Relaxed structures: Ga3Al2N2As3

In Ga3Al2N2As3, every As atom was replaced by P or Sb. Each began in the structure of Ga3Al2N2As3, and the atoms and the lattice relaxed within its symmetry.

Ga3Al2N2P3 (Cm), relaxed in PBEsol (VASP):
{"group": "Cm", "cell": {"a": 18.601, "b": 3.559, "c": 5.007, "beta": 105.48}, "sites": [["Al", "2a", 0.1005, 0.5, 0.539], ["Al", "2a", 0.3813, 0, 0.4192], ["Ga", "2a", 0.0172, 0, 0.0438], ["Ga", "2a", 0.2004, 0, 0.2397], ["Ga", "2a", 0.3001, 0.5, 0.7595], ["N", "2a", 0.1067, 0, 0.3663], ["N", "2a", 0.294, 0, 0.5434], ["P", "2a", 0.0006, 0.5, 0.7425], ["P", "2a", 0.1984, 0.5, 0.9462], ["P", "2a", 0.4008, 0.5, 0.1504]]}

Ga3Al2N2Sb3 (Cm), relaxed in r2SCAN (VASP):
{"group": "Cm", "cell": {"a": 20.064, "b": 3.814, "c": 5.465, "beta": 105.7}, "sites": [["Al", "2a", 0.1028, 0.5, 0.5092], ["Al", "2a", 0.3696, 0, 0.4305], ["Ga", "2a", 0.0279, 0, 0.073], ["Ga", "2a", 0.2005, 0, 0.2679], ["Ga", "2a", 0.299, 0.5, 0.7286], ["N", "2a", 0.1107, 0, 0.3708], ["N", "2a", 0.2893, 0, 0.5402], ["Sb", "2a", 0.0002, 0.5, 0.7341], ["Sb", "2a", 0.1985, 0.5, 0.9483], ["Sb", "2a", 0.4016, 0.5, 0.1475]]}

Ga3Al2N2Sb3 (Cm), relaxed in PBEsol (VASP):
{"group": "Cm", "cell": {"a": 20.006, "b": 3.764, "c": 5.495, "beta": 105.89}, "sites": [["Al", "2a", 0.1024, 0.5, 0.5056], ["Al", "2a", 0.3689, 0, 0.43], ["Ga", "2a", 0.0287, 0, 0.0731], ["Ga", "2a", 0.2005, 0, 0.2756], ["Ga", "2a", 0.2994, 0.5, 0.727], ["N", "2a", 0.1109, 0, 0.3713], ["N", "2a", 0.2887, 0, 0.5432], ["Sb", "2a", 0.1985, 0.5, 0.9474], ["Sb", "2a", 0.4022, 0.5, 0.1456], ["Sb", "2a", 0.4999, 0, 0.7312]]}

Ga3Al2N2Sb3 (Cm), held on the lattice of Ga3Al2N2As3, relaxed in r2SCAN (VASP):
{"group": "Cm", "cell": {"a": 19.073, "b": 3.651, "c": 5.135, "beta": 105.41}, "sites": [["Al", "2a", 0.1025, 0.5, 0.4967], ["Al", "2a", 0.3689, 0, 0.4319], ["Ga", "2a", 0.029, 0, 0.0701], ["Ga", "2a", 0.2006, 0, 0.2713], ["Ga", "2a", 0.2997, 0.5, 0.728], ["N", "2a", 0.1109, 0, 0.3807], ["N", "2a", 0.2883, 0, 0.5534], ["Sb", "2a", 0.1972, 0.5, 0.9468], ["Sb", "2a", 0.4032, 0.5, 0.1463], ["Sb", "2a", 0.4997, 0, 0.7247]]}

Ga3Al2N2Sb3 (Cm), held on the lattice of Ga3Al2N2As3, relaxed in PBEsol (VASP):
{"group": "Cm", "cell": {"a": 19.069, "b": 3.644, "c": 5.127, "beta": 105.46}, "sites": [["Al", "2a", 0.1018, 0.5, 0.4945], ["Al", "2a", 0.3665, 0, 0.4245], ["Ga", "2a", 0.0316, 0, 0.0662], ["Ga", "2a", 0.2006, 0, 0.2783], ["Ga", "2a", 0.3004, 0.5, 0.7305], ["N", "2a", 0.111, 0, 0.3835], ["N", "2a", 0.2878, 0, 0.559], ["Sb", "2a", 0.197, 0.5, 0.9483], ["Sb", "2a", 0.4055, 0.5, 0.1459], ["Sb", "2a", 0.4979, 0, 0.7193]]}
